PtCuOSe (R3m)

This crystal was modelled from PtCoOSe (R3m; itself made from PtCoO2 by substitution) by replacing Co by Cu.

Method
Structure relaxed by PBEsol in the program GPAW. Relaxed separately: the machine-learned potential PET-OMat-S and optB86b-vdW (VASP).

Computing times, on virtual CPUs of a shared server
Method | k-points | One run
PBEsol (GPAW) | 14×14×14 | 6.1 min on 8 CPUs
optB86b-vdW (VASP) | 14×14×14 | not given
PET-OMat-S | n/a | under 1 s on 1 CPU
One run is the wall time to compute the 4-atom cell from scratch, at fixed geometry with those k-points, plus any analysis of its bands, orbitals and charges, which differs between methods.

The density of states is a broadened average over interpolated bands, and can be 20% or more from the value at the Fermi level itself. The Fermi velocity is from interpolated bands, which at times puts it 10 to 20% too low.

Properties
Formation energy (eV/atom): PBEsol gives −0.144
Volume per atom (Å³): PBEsol gives 14.05, PET-OMat-S gives 14.67, optB86b-vdW gives 14.42
Bulk modulus (GPa): PET-OMat-S gives 118
Density of states at E_F (states/eV per atom): PBEsol gives 0.64, optB86b-vdW gives 0.66
Mean Fermi velocity (10⁵ m/s): PBEsol gives 3.8, optB86b-vdW gives 3.8

It has no band gap in PBEsol, and the states at the Fermi level are mainly Pt d and Cu d.

Stability
At 0 K, PET-OMat-S finds no imaginary vibration in a supercell of 64 atoms.

Structure
The crystal is trigonal, R3m (No. 160, hexagonal axes), with a = 3.050 Å, c = 20.930 Å. Its sites are O 3a (0, 0, 0.1057); Cu 3a (0, 0, 0.4839); Se 3a (0, 0, 0.8996); Pt 3a (0, 0, 0.0108).